Crystal record: HgZn4S3Te2 (R3m)

The starting structure is that of ZnS (R3m), with 2/5 of the S replaced by Te and 1/5 of the Zn replaced by Hg in one ordered arrangement.

The geometry is from r2SCAN (VASP, 450 eV cutoff) under symmetry constraints. Single-point runs followed with the hybrid HSE06 (VASP). Values from PBEsol (VASP) follow a separate relaxation.

Computing times, on virtual CPUs of a shared Intel Xeon server
Method | k-points | One run
r2SCAN (VASP) | 7×7×7 | 3.9 min on 6 CPUs
PBEsol (VASP) | 7×7×7 | 5.3 min on 1 CPU
OFR2 (VASP) | 7×7×7 | 4.8 min on 2 CPUs
HSE12 (VASP) | 4×4×4 | 13 min on 16 CPUs
HSE06 (VASP) | 4×4×4 | 15 min on 16 CPUs
One run is the wall time to compute the 10-atom cell from scratch, at fixed geometry with those k-points, plus any analysis of its bands, orbitals and charges, which differs between methods. Semilocal runs correct the energies, forces and stresses of HSE06 (VASP) for a coarse k-mesh, and a single run's time leaves them out.

Spin-orbit coupling is left out of the properties listed below, though the crystal holds Hg and Te. The formation energy's elemental references include the S8 molecule. The HSE06 k-mesh is coarse, which can put its gap about 0.05 eV off.

Property | r2SCAN | HSE06 | PBEsol
Band gap (eV) | 0.45 | 0.95 | 0.02
Formation energy (eV/atom) | −0.589 | n/a | −0.456
Volume per atom (Å³) | 24.38 | n/a | 23.88
Bulk modulus (GPa) | n/a | n/a | 60
Harmonic-mean electron mass (m_e) | 0.122 | n/a | n/a

In r2SCAN the valence edge is mainly Te p; the conduction edge is mainly Zn s, S s and Hg s. The force field Stillinger-Weber disagrees on the bulk modulus, giving 89 GPa. The hybrid HSE12 in the program VASP disagrees on the band gap, giving 1.24 eV.

At 0 K, PBEsol finds no imaginary vibration at the zone centre.

The crystal is trigonal, R3m (No. 160, hexagonal axes), with a = 4.097 Å, c = 50.311 Å. Its sites are S 3a (0, 0, 0.3169), 3a (0, 0, 0.5182), 3a (0, 0, 0.7816); Zn 3a (0, 0, 0.2706), 3a (0, 0, 0.8642), 3a (0, 0, 0.7357), 3a (0, 0, 0.9965); Te 3a (0, 0, 0.9167), 3a (0, 0, 0.0489); Hg 3a (0, 0, 0.4673).